Tetragonal MgLa4Zn from first principles

The starting structure is a calculated one from the Alexandria database (agm005874080).

Method
The DFT code relaxed the cell in r2SCAN, with the DFT code's soft PAW datasets, plane waves to 500 eV, Gaussian smearing of 0.1 eV. A copy was also relaxed with PBEsol.

Computing times, on virtual CPUs of a shared AMD EPYC server
Method | k-points | One run
r2SCAN | 9×9×3 | 30 s on 1 CPU
PBEsol | 9×9×3 | 18 s on 1 CPU
r2SCAN+D4 | 9×9×3 | 27 s on 1 CPU
HSE06 | 7×7×3 | 33 s on 4 CPUs
One run is the wall time to compute the 6-atom cell from scratch, at fixed geometry with those k-points, plus any analysis of its bands, orbitals and charges, which differs between methods.

The plasma energy is the unscreened one, from the bands' slopes on the Fermi surface, which was sampled on a fine grid of its own, and not on the k-mesh. It is not the plasmon's energy, which is shifted by transitions between bands. Among metals that have been measured, Drude fits to optical data mostly come within 10% of such values for simple and noble metals. They are up to about 40% lower for transition metals and their compounds, and lower still for strongly correlated ones. The mean over directions is a root mean square, and can be far from the value in any one direction: here the values in the basal plane and along c differ by a factor of up to 1.7. The product ρλ of resistivity and mean free path follows from the Fermi surface alone, which was sampled on a fine grid of its own, and not on the k-mesh. It assumes one mean free path λ for all electrons, and gives neither ρ nor λ by itself. The smaller it is, the less resistivity a thin film's or wire's surfaces add. As a guide to real films it is rough: among metals that have been measured, fits to resistivity against thickness match it for some, and are larger for most, at times tenfold. The mean over directions is a harmonic one, and can be far from the value in any one direction: here the values in the basal plane and along c differ by a factor of up to 2.2.

Structure
Tetragonal, P4/mmm (No. 123), with a = 3.927 Å, c = 12.234 Å
Mg 1a (0, 0, 0)
Zn 1d (1/2, 1/2, 1/2)
La 2g (0, 0, 0.3623), 2h (1/2, 1/2, 0.1600)

Stability
At 0 K, PBEsol finds an imaginary vibration in a supercell of 192 atoms, which may only come from too few k-points.

Properties
Method | Formation energy (eV/atom) | Volume per atom (Å³) | Drude plasma energy (mean over directions), in eV | Resistivity times mean free path, ρλ (mean over directions), in 10⁻¹⁶ Ω m²
r2SCAN | −0.134 | 31.45 | 3.82 | 12.8
PBEsol | −0.102 | 29.34 | 4.04 | 12.4

It has no band gap in r2SCAN, and the states at the Fermi level are mainly La d. It has none in HSE06 either.